Relaxed structures: Li2ScGaTe4

In Li2ScGaTe4, every Te atom was replaced by S or Se. Each began in the structure of Li2ScGaTe4, and the atoms and the lattice relaxed within its symmetry.

Li2ScGaTe4 (I-4), relaxed in vdW-DF3-opt1 (Quantum ESPRESSO):
{"group": "I-4", "cell": {"a": 6.363, "c": 12.335}, "sites": [["Ga", "2c", 0, 0.5, 0.25], ["Li", "2a", 0, 0, 0], ["Li", "2d", 0, 0.5, 0.75], ["Sc", "2b", 0, 0, 0.5], ["Te", "8g", 0.2376, 0.2553, 0.128]]}

Li2ScGaTe4 (I-4), relaxed in r2SCAN+D3(BJ)-ATM (our DFT code):
{"group": "I-4", "cell": {"a": 6.383, "c": 12.347}, "sites": [["Ga", "2c", 0, 0.5, 0.25], ["Li", "2a", 0, 0, 0], ["Li", "2d", 0, 0.5, 0.75], ["Sc", "2b", 0, 0, 0.5], ["Te", "8g", 0.2361, 0.2582, 0.1287]]}

Li2ScGaTe4 (I-4), relaxed in AM05 (SIESTA):
{"group": "I-4", "cell": {"a": 6.456, "c": 12.402}, "sites": [["Ga", "2c", 0, 0.5, 0.25], ["Li", "2a", 0, 0, 0], ["Li", "2d", 0, 0.5, 0.75], ["Sc", "2b", 0, 0, 0.5], ["Te", "8g", 0.2378, 0.2618, 0.1278]]}

Li2ScGaS4 (I-4), relaxed in r2SCAN (our DFT code):
{"group": "I-4", "cell": {"a": 5.629, "c": 10.868}, "sites": [["Ga", "2c", 0, 0.5, 0.25], ["Li", "2a", 0, 0, 0], ["Li", "2d", 0, 0.5, 0.75], ["S", "8g", 0.2347, 0.2637, 0.1296], ["Sc", "2b", 0, 0, 0.5]]}

Li2ScGaS4 (I-4), relaxed in PBEsol (our DFT code):
{"group": "I-4", "cell": {"a": 5.591, "c": 10.802}, "sites": [["Ga", "2c", 0, 0.5, 0.25], ["Li", "2a", 0, 0, 0], ["Li", "2d", 0, 0.5, 0.75], ["S", "8g", 0.2356, 0.2617, 0.1293], ["Sc", "2b", 0, 0, 0.5]]}

Li2ScGaS4 (I-4), relaxed in r2SCAN+D3(BJ)-ATM (our DFT code):
{"group": "I-4", "cell": {"a": 5.589, "c": 10.837}, "sites": [["Ga", "2c", 0, 0.5, 0.25], ["Li", "2a", 0, 0, 0], ["Li", "2d", 0, 0.5, 0.75], ["S", "8g", 0.2348, 0.2613, 0.1297], ["Sc", "2b", 0, 0, 0.5]]}

Li2ScGaS4 (I-4), relaxed in AM05 (SIESTA):
{"group": "I-4", "cell": {"a": 5.657, "c": 10.847}, "sites": [["Ga", "2c", 0, 0.5, 0.25], ["Li", "2a", 0, 0, 0], ["Li", "2d", 0, 0.5, 0.75], ["S", "8g", 0.2354, 0.7371, 0.3715], ["Sc", "2b", 0, 0, 0.5]]}

Li2ScGaSe4 (I-4), relaxed in PBEsol (our DFT code):
{"group": "I-4", "cell": {"a": 5.883, "c": 11.309}, "sites": [["Ga", "2c", 0, 0.5, 0.25], ["Li", "2a", 0, 0, 0], ["Li", "2d", 0, 0.5, 0.75], ["Sc", "2b", 0, 0, 0.5], ["Se", "8g", 0.2364, 0.2596, 0.1285]]}

Li2ScGaSe4 (I-4), relaxed in vdW-DF3-opt1 (Quantum ESPRESSO):
{"group": "I-4", "cell": {"a": 5.876, "c": 11.344}, "sites": [["Ga", "2c", 0, 0.5, 0.25], ["Li", "2a", 0, 0, 0], ["Li", "2d", 0, 0.5, 0.75], ["Sc", "2b", 0, 0, 0.5], ["Se", "8g", 0.2371, 0.2576, 0.1283]]}

Li2ScGaSe4 (I-4), relaxed in r2SCAN+D3(BJ)-ATM (our DFT code):
{"group": "I-4", "cell": {"a": 5.88, "c": 11.349}, "sites": [["Ga", "2c", 0, 0.5, 0.25], ["Li", "2a", 0, 0, 0], ["Li", "2d", 0, 0.5, 0.75], ["Sc", "2b", 0, 0, 0.5], ["Se", "8g", 0.2357, 0.2595, 0.129]]}

Li2ScGaSe4 (I-4), relaxed in AM05 (SIESTA):
{"group": "I-4", "cell": {"a": 5.95, "c": 11.427}, "sites": [["Ga", "2c", 0, 0.5, 0.25], ["Li", "2a", 0, 0, 0], ["Li", "2d", 0, 0.5, 0.75], ["Sc", "2b", 0, 0, 0.5], ["Se", "8g", 0.2374, 0.7381, 0.3721]]}
